Relaxed structures: IrSb3

In IrSb3, one Ir atom in 8 was replaced by Ru, Rh or Pd. All runs used one cell of 32 atoms, in which the atoms and the lattice relaxed.

Ru substituting for Ir in IrSb3 (Im-3), 1 in 8, spin-polarized, relaxed in r2SCAN (VASP):
{"group": "R-3", "cell": {"a": 13.2, "c": 16.135}, "sites": [["Ir", "3b", 0, 0, 0.5], ["Ir", "9d", 0, 0.5, 0.5], ["Ir", "9e", 0, 0.5, 0], ["Ru", "3a", 0, 0, 0], ["Sb", "18f", 0.0098, 0.8365, 0.0846], ["Sb", "18f", 0.0107, 0.835, 0.5851], ["Sb", "18f", 0.0545, 0.4498, 0.3544], ["Sb", "18f", 0.055, 0.4505, 0.8543]]}

Ru substituting for Ir in IrSb3 (Im-3), 1 in 8, spin-polarized, relaxed in PBEsol (VASP):
{"group": "R-3", "cell": {"a": 13.126, "c": 16.056}, "sites": [["Ir", "3b", 0, 0, 0.5], ["Ir", "9d", 0, 0.5, 0.5], ["Ir", "9e", 0, 0.5, 0], ["Ru", "3a", 0, 0, 0], ["Sb", "18f", 0.0093, 0.8365, 0.0844], ["Sb", "18f", 0.0104, 0.8348, 0.5848], ["Sb", "18f", 0.0538, 0.4491, 0.3545], ["Sb", "18f", 0.0549, 0.4501, 0.8546]]}

Rh substituting for Ir in IrSb3 (Im-3), 1 in 8, relaxed in r2SCAN (VASP):
{"group": "R-3", "cell": {"a": 13.19, "c": 16.149}, "sites": [["Ir", "3b", 0, 0, 0.5], ["Ir", "9d", 0, 0.5, 0.5], ["Ir", "9e", 0, 0.5, 0], ["Rh", "3a", 0, 0, 0], ["Sb", "18f", 0.0105, 0.8358, 0.0852], ["Sb", "18f", 0.0106, 0.8356, 0.5856], ["Sb", "18f", 0.0558, 0.451, 0.8547], ["Sb", "18f", 0.056, 0.4511, 0.3548]]}

Rh substituting for Ir in IrSb3 (Im-3), 1 in 8, relaxed in PBEsol (VASP):
{"group": "R-3", "cell": {"a": 13.117, "c": 16.063}, "sites": [["Ir", "3b", 0, 0, 0.5], ["Ir", "9d", 0, 0.5, 0.5], ["Ir", "9e", 0, 0.5, 0], ["Rh", "3a", 0, 0, 0], ["Sb", "18f", 0.0099, 0.8357, 0.0848], ["Sb", "18f", 0.0102, 0.8353, 0.5853], ["Sb", "18f", 0.0555, 0.4505, 0.355], ["Sb", "18f", 0.0556, 0.4506, 0.8549]]}

Pd substituting for Ir in IrSb3 (Im-3), 1 in 8, relaxed in r2SCAN (VASP):
{"group": "R-3", "cell": {"a": 13.244, "c": 16.174}, "sites": [["Ir", "3b", 0, 0, 0.5], ["Ir", "9d", 0, 0.5, 0.5], ["Ir", "9e", 0, 0.5, 0], ["Pd", "3a", 0, 0, 0], ["Sb", "18f", 0.0099, 0.8355, 0.5856], ["Sb", "18f", 0.0111, 0.833, 0.0853], ["Sb", "18f", 0.055, 0.4502, 0.8548], ["Sb", "18f", 0.0578, 0.4521, 0.3551]]}

Pd substituting for Ir in IrSb3 (Im-3), 1 in 8, relaxed in PBEsol (VASP):
{"group": "R-3", "cell": {"a": 13.175, "c": 16.09}, "sites": [["Ir", "3b", 0, 0, 0.5], ["Ir", "9d", 0, 0.5, 0.5], ["Ir", "9e", 0, 0.5, 0], ["Pd", "3a", 0, 0, 0], ["Sb", "18f", 0.0095, 0.8352, 0.5853], ["Sb", "18f", 0.0106, 0.833, 0.085], ["Sb", "18f", 0.0549, 0.4498, 0.855], ["Sb", "18f", 0.0573, 0.4514, 0.3554]]}
